Relaxed structures: Mo2Ag2Cu

One point defect at a time was put into Mo2Ag2Cu: Cu vacancy; Ag-on-Cu antisite. The perfect cell has 25 atoms. Its lattice was held, and the atoms relaxed.

A neutral Cu vacancy in Mo2Ag2Cu (I4mm), 25-atom cell, relaxed in PBE:
{"group": "I4", "cell": {"a": 6.031, "c": 21.433}, "sites": [["Ag", "2a", 0, 0, 0.5938], ["Ag", "2a", 0, 0, 0.8019], ["Ag", "8c", 0.0994, 0.2988, 0.0894], ["Ag", "8c", 0.0995, 0.3001, 0.3042], ["Cu", "8c", 0.0918, 0.2977, 0.4981], ["Mo", "2a", 0, 0, 0.1964], ["Mo", "2a", 0, 0, 0.4103], ["Mo", "8c", 0.095, 0.2911, 0.9118], ["Mo", "8c", 0.1038, 0.3058, 0.6964]]}

A neutral Ag-on-Cu antisite in Mo2Ag2Cu (I4mm), 25-atom cell, relaxed in PBE:
{"group": "I4", "cell": {"a": 6.031, "c": 21.433}, "sites": [["Ag", "2a", 0, 0, 0.0006], ["Ag", "2a", 0, 0, 0.5918], ["Ag", "2a", 0, 0, 0.8036], ["Ag", "8c", 0.1004, 0.3, 0.3021], ["Ag", "8c", 0.1015, 0.3026, 0.0947], ["Cu", "8c", 0.0926, 0.2986, 0.4978], ["Mo", "2a", 0, 0, 0.1974], ["Mo", "2a", 0, 0, 0.4081], ["Mo", "8c", 0.0997, 0.2976, 0.6977], ["Mo", "8c", 0.1026, 0.3074, 0.9073]]}
